Relaxed structures from a DFT study of interstitial Ag in Y2O3 (Ia-3)

They can include metastable forms and reference structures, such as a clean host or a free molecule. Learned potentials proposed many of the starting structures, and made any amorphous part.

A periodic cell (AgO48Y32, charge -1), relaxed in r2SCAN:
81
Lattice="0 0 -10.6087 0 10.6087 0 10.6087 0 0" pbc="T T T"
Y 5.213 0.005 -10.574
O 3.783 1.39 -9.552
O 6.806 3.932 -9.57
O 1.506 6.65 -9.586
O 9.079 9.184 -9.454
O 9.538 1.461 -9.315
O 1.097 3.788 -9.263
O 9.242 6.312 -9.181
O 6.334 6.777 -9.238
O 4.233 9.099 -9.221
O 6.654 1.048 -9.109
O 3.943 4.253 -9.144
O 1.339 9.538 -9.121
Y 10.602 7.898 -8.356
Y 5.315 2.663 -8.301
Y 8.279 -0.001 -7.996
Y 2.338 5.296 -7.983
Y 7.625 5.324 -7.997
Y 3.025 10.592 -8.012
Y 10.602 2.68 -7.705
Y 5.318 7.937 -7.644
O 1.498 1.194 -6.98
O 9.241 4.266 -6.83
O 3.966 6.315 -6.814
O 6.674 9.552 -6.802
O 4.314 1.465 -6.697
O 6.392 3.787 -6.692
O 1.068 6.81 -6.712
O 9.565 9.033 -6.708
O 9.225 1.349 -6.484
O 1.499 3.97 -6.371
O 6.829 6.694 -6.354
O 3.793 9.216 -6.36
Y 0.305 10.453 -5.779
Y 2.695 2.356 -5.356
Y 8.023 2.89 -5.311
Y 0.002 5.337 -5.333
Y 5.363 5.279 -5.314
Y 2.672 7.559 -5.308
Y 7.936 8.312 -5.338
Y 5.313 10.599 -5.299
O 6.764 1.358 -4.269
O 3.856 3.925 -4.288
O 9.113 6.762 -4.262
O 1.524 9.205 -4.347
O 1.139 1.538 -4.029
O 9.591 3.836 -3.971
O 4.283 6.758 -3.942
O 6.38 9.068 -3.883
O 3.946 1.039 -3.837
O 6.723 4.215 -3.849
O 1.396 6.305 -3.828
Ag 9.735 0.122 -3.523
Y 5.33 2.631 -3.024
Y 10.563 7.961 -2.883
Y 3.008 5.281 -2.669
Y 8.324 5.273 -2.68
Y 2.312 10.606 -2.711
Y 7.409 10.466 -2.405
Y 0.03 2.695 -2.345
Y 5.248 7.914 -2.284
O 9.14 1.213 -1.551
O 9.07 9.13 -1.599
O 1.413 4.232 -1.511
O 6.704 6.328 -1.547
O 3.904 9.584 -1.521
O 4.275 3.791 -1.399
O 9.684 6.567 -1.436
O 1.194 9.058 -1.418
O 6.272 1.47 -1.333
O 1.44 1.339 -1.108
O 9.121 3.909 -1.055
O 3.805 6.655 -1.047
O 6.513 9.132 -0.869
Y 8.075 7.688 -0.183
Y 10.41 10.428 -0.213
Y 7.947 2.327 -0.012
Y 2.652 2.954 -0.039
Y 0.015 5.241 -0.009
Y 5.339 5.309 -0.013
Y 2.651 8.286 0

A periodic cell (AgO48Y32, charge +3, net moment 2 μB), relaxed in HSE06:
81
Lattice="0 0 -10.6087 0 10.6087 0 10.6087 0 0" pbc="T T T"
O 3.814 1.383 -9.567
O 6.77 3.926 -9.595
O 1.504 6.681 -9.557
O 9.017 9.201 -9.442
O 9.557 1.503 -9.231
O 1.052 3.815 -9.224
O 6.472 6.895 -9.201
O 4.226 9.108 -9.238
O 6.675 1.078 -9.109
O 3.931 4.279 -9.132
O 1.378 9.595 -9.142
O 9.202 6.47 -9.015
Y 5.265 2.648 -8.312
Y 0.205 7.963 -8.293
Y 2.988 0.031 -7.964
Y 7.62 5.098 -7.964
Ag 7.956 7.955 -7.956
Y 8.293 0.204 -7.948
Y 2.316 5.271 -7.948
Y 0.038 2.654 -7.6
Y 5.098 7.947 -7.619
O 6.71 9.441 -6.896
O 1.372 1.023 -6.78
O 9.238 4.224 -6.803
O 3.925 6.316 -6.77
O 4.251 1.487 -6.688
O 6.355 3.799 -6.681
O 1.077 6.803 -6.674
O 9.44 9.015 -6.711
O 6.895 6.709 -6.47
O 3.799 9.23 -6.355
O 9.142 1.377 -6.316
O 1.489 3.919 -6.345
Y 0.026 0.021 -5.26
Y 5.261 0.025 -5.282
Y 2.648 2.305 -5.3
Y 7.965 2.987 -5.272
Y 0.001 5.301 -5.302
Y 5.282 5.26 -5.278
Y 2.648 7.601 -5.265
Y 7.946 8.292 -5.098
O 6.78 1.371 -4.279
O 3.829 3.923 -4.268
O 1.488 9.225 -4.251
O 9.108 6.674 -4.225
O 1.035 1.473 -3.923
O 9.568 3.813 -3.92
O 4.279 6.779 -3.931
O 6.316 9.142 -3.925
O 3.924 1.034 -3.83
O 6.687 4.251 -3.816
O 1.383 6.344 -3.815
O 9.231 9.556 -3.8
Y 5.3 2.646 -2.998
Y 0.032 7.947 -2.988
Y 2.997 5.299 -2.656
Y 8.311 5.264 -2.654
Y 2.306 0.003 -2.647
Y 7.601 0.037 -2.649
Y 0.004 2.656 -2.305
Y 5.271 7.964 -2.316
O 9.225 1.051 -1.487
O 1.38 4.268 -1.473
O 6.681 6.355 -1.503
O 3.92 9.567 -1.488
O 6.345 1.489 -1.384
O 4.268 3.829 -1.38
O 9.596 6.769 -1.378
O 1.024 9.132 -1.372
O 3.816 6.686 -1.052
O 6.804 9.237 -1.078
O 1.474 1.379 -1.035
O 9.132 3.931 -1.024
Y 7.966 7.619 -0.205
Y 0.022 0.042 -0.025
Y 5.302 0.002 -0.001
Y 7.947 2.315 -0.032
Y 2.655 2.997 -0.004
Y 0.043 5.277 -0.021
Y 5.277 5.281 -0.043
Y 2.655 8.31 -0.038

A periodic cell (AgO48Y32, charge +2, net moment 1 μB), relaxed in HSE06:
81
Lattice="0 0 -10.6087 0 10.6087 0 10.6087 0 0" pbc="T T T"
O 3.813 1.378 -9.572
O 6.761 3.887 -9.604
O 1.499 6.694 -9.546
O 9.032 9.203 -9.451
O 6.32 6.767 -9.28
O 9.568 1.507 -9.225
O 1.038 3.828 -9.222
O 4.231 9.114 -9.241
O 6.687 1.054 -9.102
O 3.916 4.261 -9.131
O 1.383 9.597 -9.138
O 9.185 6.453 -9.031
Y 5.267 2.637 -8.318
Y 0.179 7.997 -8.263
Y 2.993 0.024 -7.962
Y 7.579 5.117 -7.992
Ag 7.956 7.956 -7.956
Y 8.333 0.185 -7.919
Y 2.311 5.278 -7.95
Y 0.037 2.665 -7.594
Y 5.124 7.913 -7.648
O 6.727 9.457 -6.881
O 1.388 1.041 -6.78
O 9.226 4.248 -6.81
O 3.92 6.313 -6.773
O 4.266 1.474 -6.69
O 6.344 3.795 -6.687
O 1.073 6.797 -6.671
O 9.592 9.144 -6.632
O 6.88 6.708 -6.461
O 3.804 9.217 -6.365
O 9.151 1.415 -6.308
O 1.49 3.924 -6.34
Y 0.028 0.019 -5.266
Y 5.277 0.002 -5.297
Y 2.659 2.303 -5.301
Y 7.963 3.002 -5.278
Y 0.002 5.303 -5.302
Y 5.295 5.275 -5.287
Y 2.65 7.603 -5.269
Y 7.997 8.328 -5.133
O 6.79 1.367 -4.287
O 3.837 3.925 -4.283
O 9.116 6.684 -4.236
O 1.506 9.23 -4.235
O 1.065 1.506 -3.904
O 9.57 3.816 -3.919
O 4.274 6.782 -3.937
O 6.34 9.13 -3.929
O 3.938 1.021 -3.833
O 6.688 4.254 -3.817
O 1.381 6.342 -3.813
O 9.243 9.565 -3.761
Y 5.3 2.643 -3.008
Y 0.035 7.95 -2.978
Y 2.995 5.289 -2.661
Y 8.314 5.272 -2.657
Y 2.309 0.013 -2.642
Y 7.598 0.03 -2.647
Y 0.003 2.659 -2.296
Y 5.268 7.961 -2.325
O 9.224 1.048 -1.485
O 1.366 4.281 -1.47
O 6.67 6.346 -1.542
O 3.923 9.569 -1.49
O 6.342 1.486 -1.385
O 4.239 3.796 -1.4
O 9.572 6.78 -1.374
O 1.029 9.129 -1.366
O 3.797 6.681 -1.068
O 6.796 9.227 -1.068
O 1.466 1.377 -1.02
O 9.122 3.935 -1.016
Y 7.914 7.582 -0.17
Y 0.009 0.026 -0.016
Y 5.302 0 -0.001
Y 7.948 2.301 -0.025
Y 2.645 2.999 -0.003
Y 0.026 5.3 -0.006
Y 5.275 5.283 -0.037
Y 2.654 8.307 -0.033

A periodic cell (AgO48Y32, charge +1), relaxed in HSE06:
81
Lattice="0 0 -10.6087 0 10.6087 0 10.6087 0 0" pbc="T T T"
Y 5.314 10.598 -10.598
O 3.818 1.374 -9.569
O 6.775 3.9 -9.583
O 1.52 6.685 -9.566
O 9.131 9.241 -9.573
O 9.566 1.519 -9.227
O 1.054 3.813 -9.229
O 6.34 6.78 -9.239
O 4.247 9.113 -9.222
O 6.69 1.056 -9.114
O 3.927 4.26 -9.123
O 9.241 6.34 -9.131
O 1.403 9.582 -9.138
Y 5.278 2.636 -8.311
Y 0.138 7.968 -8.322
Y 2.994 0.021 -7.957
Y 7.589 5.165 -7.969
Y 2.31 5.281 -7.955
Ag 7.961 7.95 -7.951
Y 8.322 0.134 -7.943
Y 0.025 2.665 -7.601
Y 5.168 7.943 -7.591
O 1.377 1.042 -6.789
O 9.222 4.245 -6.798
O 3.901 6.329 -6.775
O 6.671 9.571 -6.782
O 4.25 1.489 -6.683
O 6.346 3.783 -6.686
O 1.058 6.798 -6.69
O 9.572 9.13 -6.672
O 9.137 1.402 -6.329
O 1.485 3.928 -6.343
O 6.781 6.67 -6.338
O 3.784 9.226 -6.346
Y 0.01 0.004 -5.289
Y 5.289 0.01 -5.298
Y 2.649 2.307 -5.296
Y 7.957 2.993 -5.282
Y 5.298 5.289 -5.293
Y 10.598 5.314 -5.314
Y 2.638 7.601 -5.278
Y 7.942 8.321 -5.165
O 6.789 1.376 -4.261
O 3.814 3.92 -4.258
O 9.114 6.69 -4.245
O 1.489 9.229 -4.25
O 1.046 1.489 -3.921
O 9.57 3.818 -3.928
O 4.261 6.788 -3.926
O 6.33 9.137 -3.9
O 3.921 1.045 -3.814
O 6.683 4.249 -3.813
O 1.375 6.342 -3.819
O 9.226 9.565 -3.783
Y 5.297 2.648 -2.996
Y 0.022 7.955 -2.993
Y 2.995 5.295 -2.655
Y 8.31 5.278 -2.665
Y 2.308 0.007 -2.649
Y 7.601 0.025 -2.637
Y 0.007 2.654 -2.308
Y 5.282 7.957 -2.309
O 9.229 1.053 -1.49
O 1.382 4.258 -1.489
O 6.686 6.346 -1.519
O 3.928 9.569 -1.485
O 6.343 1.485 -1.375
O 4.258 3.813 -1.383
O 9.582 6.775 -1.402
O 1.043 9.122 -1.377
O 3.814 6.682 -1.053
O 6.798 9.222 -1.057
O 1.489 1.382 -1.046
O 9.123 3.926 -1.043
Y 7.97 7.59 -0.135
Y 0.005 0.014 -0.01
Y 7.955 2.309 -0.021
Y 2.654 2.995 -0.007
Y 0.014 5.292 -0.005
Y 5.293 5.298 -0.014
Y 2.666 8.311 -0.026

A periodic cell (AgO48Y32, net moment 1 μB), relaxed in HSE06:
81
Lattice="0 0 -10.6087 0 10.6087 0 10.6087 0 0" pbc="T T T"
Y 5.33 10.581 -10.582
O 9.208 9.241 -9.679
O 3.822 1.363 -9.565
O 6.78 3.885 -9.581
O 1.517 6.683 -9.58
O 9.58 1.515 -9.229
O 1.057 3.804 -9.238
O 9.242 6.231 -9.212
O 6.233 6.702 -9.241
O 4.256 9.114 -9.208
O 6.705 1.046 -9.115
O 3.92 4.234 -9.116
O 1.418 9.581 -9.132
Y 5.293 2.626 -8.31
Y 0.1 7.964 -8.338
Y 7.574 5.204 -7.965
Y 2.305 5.29 -7.967
Ag 7.962 7.95 -7.95
Y 2.998 0.012 -7.945
Y 8.338 0.097 -7.946
Y 0.011 2.676 -7.603
Y 5.205 7.946 -7.574
O 1.384 1.069 -6.795
O 9.207 4.254 -6.797
O 3.885 6.33 -6.78
O 4.247 1.498 -6.674
O 6.332 3.786 -6.683
O 1.049 6.797 -6.705
O 9.682 9.212 -6.671
O 6.669 9.678 -6.704
O 9.131 1.418 -6.332
O 1.481 3.939 -6.347
O 3.786 9.228 -6.332
O 6.7 6.67 -6.23
Y 0.015 0.029 -5.288
Y 5.288 0.015 -5.274
Y 2.647 2.317 -5.295
Y 7.945 2.998 -5.29
Y 5.273 5.287 -5.287
Y 10.581 5.331 -5.331
Y 2.627 7.603 -5.291
Y 7.947 8.337 -5.204
O 9.115 6.705 -4.254
O 6.795 1.383 -4.236
O 3.795 3.917 -4.242
O 1.498 9.238 -4.247
O 1.061 1.507 -3.917
O 9.565 3.822 -3.94
O 4.235 6.795 -3.92
O 6.332 9.131 -3.885
O 3.917 1.06 -3.796
O 6.674 4.246 -3.805
O 1.364 6.346 -3.823
O 9.229 9.579 -3.786
Y 5.295 2.646 -2.985
Y 0.015 7.966 -2.998
Y 2.986 5.295 -2.656
Y 8.309 5.291 -2.676
Y 2.318 0.008 -2.647
Y 7.603 0.011 -2.627
Y 0.008 2.656 -2.318
Y 5.289 7.944 -2.305
O 9.238 1.056 -1.498
O 1.386 4.242 -1.508
O 6.683 6.332 -1.516
O 3.94 9.565 -1.481
O 6.347 1.481 -1.364
O 4.244 3.796 -1.386
O 9.58 6.78 -1.418
O 1.068 9.116 -1.383
O 1.507 1.385 -1.06
O 9.117 3.919 -1.068
O 3.805 6.674 -1.056
O 6.797 9.207 -1.048
Y 7.966 7.574 -0.098
Y 0.029 0.014 -0.015
Y 7.967 2.305 -0.013
Y 2.657 2.985 -0.009
Y 0.016 5.287 -0.03
Y 5.288 5.274 -0.015
Y 2.677 8.309 -0.012

A periodic cell (AgO48Y32, charge -1), relaxed in HSE06:
81
Lattice="0 0 -10.6087 0 10.6087 0 10.6087 0 0" pbc="T T T"
Y 7.969 2.328 -10.6
Y 10.603 5.288 -10.601
Y 0.236 0.349 -10.5
Y 7.547 7.63 -10.384
Y 5.483 10.456 -10.426
O 6.811 3.924 -9.575
O 3.83 1.35 -9.523
O 1.504 6.657 -9.544
O 9.556 1.468 -9.185
O 1.046 3.749 -9.239
O 4.125 9.084 -9.189
O 6.707 1.221 -9.057
O 3.913 4.221 -9.127
O 9.169 6.381 -9.088
O 6.13 6.538 -9.107
O 6.856 9.149 -9.086
O 1.361 9.611 -9.084
Y 5.3 2.661 -8.272
Y 0.06 7.908 -8.259
Y 2.354 5.289 -7.953
Y 8.156 10.551 -7.984
Y 7.587 5.271 -7.929
Y 3.028 10.605 -7.919
Y 5.456 8.092 -7.662
Y 10.604 2.648 -7.571
O 1.398 1.065 -6.804
O 9.243 4.252 -6.782
O 3.944 6.315 -6.787
O 9.56 9.12 -6.781
O 6.366 3.806 -6.651
O 1.083 6.781 -6.696
O 4.278 1.497 -6.644
O 6.745 9.694 -6.544
O 1.512 3.922 -6.353
O 9.127 1.389 -6.321
O 6.835 6.718 -6.333
O 3.894 9.239 -6.33
Y 0.014 0.018 -5.351
Y 2.742 7.593 -5.356
Y 2.688 2.321 -5.296
Y 7.971 2.984 -5.276
Y 0.02 5.297 -5.323
Y 5.334 5.323 -5.306
Y 7.972 8.334 -5.278
Y 5.335 0.011 -5.216
O 1.553 9.236 -4.353
O 3.853 3.926 -4.256
O 9.17 6.692 -4.304
O 6.85 1.383 -4.179
O 1.065 1.493 -3.959
O 9.59 3.838 -3.931
O 1.449 6.323 -3.889
O 4.287 6.788 -3.935
O 6.383 9.111 -3.884
O 9.291 9.57 -3.854
O 3.958 1.088 -3.782
O 6.713 4.267 -3.79
Y 0.098 7.942 -3.138
Y 5.364 2.632 -2.956
Y 3.017 5.296 -2.667
Y 2.379 10.601 -2.681
Y 8.341 5.337 -2.639
Y 7.705 10.575 -2.577
Y 0.045 2.697 -2.355
Y 5.301 7.964 -2.323
O 9.346 1.135 -1.468
O 1.411 4.271 -1.479
O 9.801 6.645 -1.55
O 1.202 9.127 -1.494
O 3.976 9.553 -1.457
O 4.267 3.779 -1.393
O 6.678 6.328 -1.441
O 6.422 1.446 -1.326
O 6.767 9.173 -1.163
O 1.623 1.444 -1.144
O 3.81 6.659 -1.055
O 9.132 3.94 -1.046
Ag 9.908 8.563 -0.397
Y 2.712 2.995 -0.001
Y 5.283 5.225 -0.01
Y 2.677 8.294 -0.01

A periodic cell (AgO48Y32, charge -2, net moment 1 μB), relaxed in HSE06:
81
Lattice="0 0 -10.6087 0 10.6087 0 10.6087 0 0" pbc="T T T"
Y 10.591 5.33 -10.604
Y 2.646 2.95 -10.518
Y 0.319 0.427 -10.42
Y 7.565 7.601 -10.404
Y 5.505 10.451 -10.428
O 3.965 1.351 -9.573
O 6.811 3.923 -9.579
O 1.506 6.682 -9.549
O 9.508 1.492 -9.184
O 1.003 3.904 -9.213
O 4.127 9.102 -9.198
O 6.737 1.211 -9.063
O 3.903 4.211 -9.103
O 9.156 6.389 -9.088
O 6.124 6.531 -9.115
O 6.861 9.127 -9.101
O 1.372 9.544 -9.067
Y 5.323 2.651 -8.286
Y 0.063 7.915 -8.261
Y 2.99 0.071 -7.992
Y 2.343 5.303 -7.954
Y 8.177 10.534 -8.013
Y 7.594 5.266 -7.929
Y 5.444 8.101 -7.676
Y 0.072 2.598 -7.623
O 9.256 4.241 -6.796
O 3.948 6.329 -6.784
O 9.56 9.105 -6.764
O 1.415 1.024 -6.706
O 4.28 1.512 -6.659
O 6.378 3.806 -6.651
O 1.081 6.776 -6.686
O 6.747 9.691 -6.559
O 9.144 1.376 -6.33
O 1.531 3.911 -6.35
O 6.833 6.714 -6.334
O 3.88 9.249 -6.341
Y 2.74 7.602 -5.354
Y 0.009 0.012 -5.332
Y 2.687 2.305 -5.289
Y 7.989 2.973 -5.296
Y 0.02 5.278 -5.335
Y 5.329 5.316 -5.31
Y 7.967 8.33 -5.282
Y 5.325 0.008 -5.241
O 9.167 6.679 -4.31
O 1.541 9.219 -4.335
O 6.851 1.379 -4.192
O 3.856 3.92 -4.247
O 1.058 1.49 -3.947
O 9.587 3.833 -3.935
O 1.439 6.308 -3.875
O 4.282 6.78 -3.934
O 6.37 9.106 -3.897
O 3.961 1.075 -3.788
O 6.709 4.26 -3.795
O 9.281 9.551 -3.837
Y 0.087 7.928 -3.118
Y 5.356 2.625 -2.949
Y 2.376 10.589 -2.679
Y 3.012 5.274 -2.648
Y 8.327 5.332 -2.646
Y 7.707 10.581 -2.582
Y 0.049 2.696 -2.35
Y 5.299 7.957 -2.327
O 9.348 1.155 -1.474
O 1.394 4.283 -1.46
O 9.708 6.71 -1.522
O 1.208 9.099 -1.491
O 3.984 9.544 -1.466
O 4.25 3.755 -1.379
O 6.655 6.305 -1.449
O 6.432 1.438 -1.338
O 1.64 1.452 -1.201
O 6.787 9.154 -1.184
O 9.126 3.962 -1.052
O 3.805 6.649 -1.052
Ag 9.88 8.689 -0.366
Y 7.981 2.328 0.001
Y 5.26 5.205 -0.008
Y 2.677 8.293 -0.006

A periodic cell (AgO48Y32, charge -3), relaxed in HSE06:
81
Lattice="0 0 -10.6087 0 10.6087 0 10.6087 0 0" pbc="T T T"
Y 0.007 5.28 -10.59
Y 5.191 0.001 -10.543
O 3.77 1.385 -9.557
O 6.789 3.921 -9.57
O 1.532 6.672 -9.589
O 9.13 9.199 -9.445
O 1.366 9.622 -9.38
O 9.533 1.468 -9.327
O 1.082 3.792 -9.261
O 9.241 6.309 -9.171
O 6.346 6.763 -9.234
O 4.231 9.073 -9.204
O 6.652 1.044 -9.11
O 3.936 4.237 -9.149
Y 5.284 2.629 -8.299
Y 0.167 8.042 -8.282
Y 2.31 5.281 -7.98
Y 7.637 5.322 -8.004
Y 8.293 10.599 -7.992
Y 2.942 10.425 -7.916
Y 10.596 2.654 -7.689
Y 5.329 7.93 -7.621
O 1.494 1.222 -6.97
O 9.222 4.243 -6.813
O 3.938 6.309 -6.832
O 6.705 9.558 -6.8
O 4.314 1.443 -6.681
O 6.361 3.789 -6.693
O 0.977 6.617 -6.744
O 9.487 9.036 -6.709
O 9.174 1.372 -6.506
O 1.499 3.926 -6.36
O 6.814 6.679 -6.359
O 4 9.18 -6.276
Y 0.393 10.353 -5.828
Y 2.555 7.659 -5.47
Y 2.694 2.337 -5.357
Y 5.353 0 -5.292
Y 7.997 2.91 -5.32
Y 0.003 5.295 -5.318
Y 5.325 5.306 -5.311
Y 7.947 8.31 -5.343
O 3.849 3.923 -4.286
O 9.097 6.738 -4.256
O 1.527 9.212 -4.257
O 6.781 1.388 -4.234
O 1.167 1.57 -3.984
O 9.556 3.81 -3.945
O 1.377 6.32 -3.856
O 4.285 6.769 -3.946
O 6.406 9.087 -3.855
O 3.965 1.044 -3.829
O 6.702 4.239 -3.839
Ag 9.681 0.182 -3.649
Y 5.326 2.637 -3.016
Y 10.551 7.988 -2.891
Y 2.313 0.004 -2.709
Y 2.996 5.312 -2.707
Y 8.324 5.282 -2.667
Y 7.444 10.45 -2.363
Y 0.033 2.699 -2.325
Y 5.259 7.912 -2.295
O 9.131 1.232 -1.567
O 9.069 9.123 -1.573
O 1.412 4.251 -1.506
O 6.712 6.33 -1.526
O 1.204 9.056 -1.471
O 3.917 9.585 -1.52
O 4.271 3.804 -1.402
O 9.684 6.568 -1.436
O 6.268 1.461 -1.32
O 1.439 1.362 -1.119
O 3.821 6.653 -1.075
O 9.119 3.92 -1.035
O 6.513 9.129 -0.842
Y 10.43 10.423 -0.244
Y 8.107 7.699 -0.144
Y 7.948 2.327 -0.006
Y 2.65 2.952 -0.029
Y 5.329 5.312 -0.004
Y 2.654 8.301 -0.038

A periodic cell (AgO48Y32, net moment 1 μB), relaxed in HSE06:
81
Lattice="0 0 -10.6087 0 10.6087 0 10.6087 0 0" pbc="T T T"
Y 5.297 5.3 -10.607
Y 5.327 10.584 -10.584
O 3.827 1.368 -9.566
O 6.782 3.904 -9.578
O 1.515 6.683 -9.57
O 9.132 9.229 -9.614
O 9.22 6.215 -9.29
O 9.572 1.517 -9.228
O 1.063 3.805 -9.241
O 6.298 6.779 -9.228
O 4.247 9.116 -9.209
O 6.702 1.056 -9.116
O 3.928 4.25 -9.119
O 1.399 9.578 -9.129
Y 5.294 2.639 -8.311
Y 0.093 7.947 -8.305
Y 2.992 0.018 -7.951
Y 2.303 5.285 -7.964
Y 8.35 0.125 -7.928
Y 7.606 5.211 -7.947
Ag 8.005 7.91 -7.907
Y 0.025 2.674 -7.603
Y 5.178 7.929 -7.561
O 1.391 1.074 -6.787
O 9.211 4.229 -6.805
O 3.87 6.329 -6.778
O 6.682 9.614 -6.779
O 4.256 1.493 -6.681
O 6.34 3.789 -6.683
O 1.074 6.806 -6.7
O 9.697 9.292 -6.694
O 9.133 1.434 -6.329
O 1.476 3.944 -6.346
O 3.786 9.228 -6.339
O 6.62 6.695 -6.211
Y 10.555 5.357 -5.356
Y 0.015 0.039 -5.279
Y 5.303 0.006 -5.299
Y 2.651 2.318 -5.298
Y 7.947 3.001 -5.284
Y 5.263 5.279 -5.287
Y 2.629 7.603 -5.277
Y 7.963 8.305 -5.21
O 6.792 1.376 -4.25
O 3.788 3.909 -4.226
O 9.106 6.701 -4.228
O 1.498 9.242 -4.24
O 1.077 1.513 -3.909
O 9.565 3.827 -3.944
O 4.229 6.787 -3.911
O 6.332 9.13 -3.903
O 3.928 1.044 -3.81
O 6.669 4.24 -3.804
O 1.358 6.347 -3.827
O 9.228 9.571 -3.788
Y 5.296 2.643 -2.986
Y 0.018 7.965 -3
Y 2.983 5.298 -2.651
Y 8.308 5.277 -2.673
Y 2.317 0.007 -2.643
Y 7.599 0.009 -2.639
Y 0.004 2.652 -2.319
Y 5.283 7.951 -2.31
O 9.231 1.046 -1.492
O 1.394 4.226 -1.513
O 6.683 6.339 -1.516
O 3.933 9.566 -1.475
O 6.344 1.475 -1.368
O 4.259 3.81 -1.374
O 9.582 6.778 -1.433
O 1.052 9.12 -1.375
O 9.124 3.911 -1.074
O 6.795 9.209 -1.055
O 1.493 1.374 -1.043
O 3.81 6.681 -1.046
Y 7.983 7.561 -0.124
Y 0.003 -0.001 -0.005
Y 7.959 2.31 -0.019
Y 2.66 2.986 -0.006
Y 0.023 5.287 -0.039
Y 2.663 8.311 -0.009

A periodic cell (AgO48Y32, charge +3, net moment 2 μB), relaxed in DD-RSH-CAM:
81
Lattice="0 0 -10.6087 0 10.6087 0 10.6087 0 0" pbc="T T T"
O 3.821 1.384 -9.568
O 6.766 3.921 -9.595
O 1.5 6.682 -9.557
O 9.006 9.194 -9.435
O 9.557 1.498 -9.229
O 1.051 3.82 -9.225
O 6.477 6.907 -9.194
O 4.219 9.112 -9.233
O 6.68 1.083 -9.113
O 3.927 4.276 -9.143
O 1.381 9.595 -9.146
O 9.195 6.477 -9.004
Y 5.262 2.649 -8.316
Y 0.199 7.963 -8.299
Y 2.993 0.035 -7.963
Y 7.613 5.105 -7.965
Ag 7.956 7.955 -7.956
Y 8.299 0.197 -7.947
Y 2.311 5.267 -7.949
Y 0.041 2.653 -7.596
Y 5.104 7.947 -7.613
O 6.717 9.434 -6.907
O 1.377 1.026 -6.769
O 9.232 4.219 -6.799
O 3.923 6.316 -6.766
O 4.252 1.482 -6.687
O 6.355 3.804 -6.683
O 1.085 6.799 -6.679
O 9.435 9.004 -6.718
O 6.906 6.716 -6.477
O 3.803 9.229 -6.355
O 9.146 1.381 -6.317
O 1.483 3.918 -6.344
Y 0.025 0.028 -5.253
Y 5.254 0.025 -5.274
Y 2.648 2.304 -5.304
Y 7.962 2.993 -5.268
Y -0.001 5.304 -5.304
Y 5.275 5.252 -5.277
Y 2.652 7.595 -5.262
Y 7.949 8.298 -5.107
O 6.769 1.377 -4.277
O 3.832 3.919 -4.262
O 1.482 9.223 -4.253
O 9.113 6.679 -4.219
O 1.04 1.47 -3.92
O 9.568 3.819 -3.919
O 4.278 6.769 -3.926
O 6.319 9.145 -3.923
O 3.92 1.04 -3.832
O 6.689 4.253 -3.82
O 1.386 6.344 -3.82
O 9.229 9.556 -3.804
Y 5.305 2.65 -2.999
Y 0.034 7.947 -2.992
Y 7.595 0.04 -2.65
Y 3.001 5.304 -2.653
Y 8.317 5.262 -2.653
Y 2.303 10.607 -2.65
Y 10.607 2.653 -2.304
Y 5.269 7.963 -2.311
O 9.224 1.049 -1.483
O 1.383 4.262 -1.471
O 6.684 6.355 -1.499
O 3.918 9.566 -1.483
O 6.344 1.483 -1.385
O 4.264 3.832 -1.383
O 9.593 6.766 -1.38
O 1.026 9.142 -1.377
O 6.8 9.232 -1.084
O 1.471 1.383 -1.041
O 9.143 3.925 -1.026
O 3.822 6.688 -1.05
Y 7.963 7.613 -0.196
Y 0.028 0.05 -0.026
Y 7.95 2.309 -0.035
Y 2.656 2.998 0.001
Y 0.05 5.277 -0.029
Y 5.279 5.274 -0.05
Y 2.652 8.316 -0.041
Y 5.304 10.607 0

A periodic cell (AgO48Y32, charge +2, net moment 1 μB), relaxed in DD-RSH-CAM:
81
Lattice="0 0 -10.6087 0 10.6087 0 10.6087 0 0" pbc="T T T"
Y 5.31 10.599 -10.601
O 3.821 1.376 -9.569
O 6.757 3.885 -9.595
O 1.487 6.699 -9.543
O 9.023 9.19 -9.431
O 6.316 6.758 -9.277
O 9.567 1.498 -9.22
O 1.04 3.837 -9.22
O 4.222 9.115 -9.234
O 6.693 1.06 -9.107
O 3.912 4.254 -9.136
O 1.381 9.588 -9.14
O 9.165 6.465 -9.022
Y 5.267 2.632 -8.321
Y 0.166 7.993 -8.264
Y 2.996 0.024 -7.961
Y 7.577 5.125 -7.989
Y 2.307 5.278 -7.951
Ag 7.956 7.955 -7.956
Y 8.335 0.177 -7.923
Y 0.036 2.67 -7.591
Y 5.137 7.918 -7.648
O 6.747 9.446 -6.889
O 1.392 1.048 -6.776
O 9.219 4.242 -6.805
O 3.922 6.323 -6.772
O 4.263 1.465 -6.691
O 6.345 3.804 -6.692
O 1.081 6.795 -6.678
O 9.596 9.153 -6.635
O 6.89 6.721 -6.481
O 3.817 9.212 -6.368
O 9.156 1.417 -6.317
O 1.482 3.926 -6.343
Y 0.029 0.019 -5.27
Y 5.28 0.004 -5.298
Y 2.658 2.303 -5.303
Y 7.963 3.002 -5.281
Y 5.293 5.276 -5.288
Y 10.603 5.312 -5.31
Y 2.649 7.601 -5.269
Y 8.004 8.332 -5.144
O 6.784 1.37 -4.28
O 3.844 3.922 -4.276
O 9.121 6.692 -4.229
O 1.499 9.226 -4.232
O 1.071 1.498 -3.901
O 9.566 3.828 -3.919
O 4.27 6.774 -3.935
O 6.35 9.135 -3.932
O 3.936 1.029 -3.841
O 6.691 4.252 -3.829
O 1.381 6.346 -3.821
O 9.238 9.562 -3.771
Y 5.304 2.645 -3.006
Y 0.033 7.952 -2.979
Y 2.995 5.292 -2.659
Y 8.314 5.274 -2.659
Y 2.309 0.01 -2.645
Y 7.598 0.028 -2.644
Y 0 2.657 -2.297
Y 5.271 7.959 -2.324
O 9.221 1.05 -1.475
O 1.368 4.274 -1.462
O 6.674 6.348 -1.532
O 3.922 9.565 -1.482
O 6.346 1.475 -1.384
O 4.232 3.804 -1.402
O 9.563 6.776 -1.372
O 1.034 9.136 -1.368
O 3.805 6.684 -1.071
O 6.791 9.218 -1.074
O 1.46 1.381 -1.027
O 9.128 3.932 -1.023
Y 7.908 7.579 -0.159
Y 0.01 0.026 -0.015
Y 7.949 2.299 -0.022
Y 2.645 2.999 0
Y 0.023 5.298 -0.005
Y 5.274 5.283 -0.033
Y 2.655 8.309 -0.034
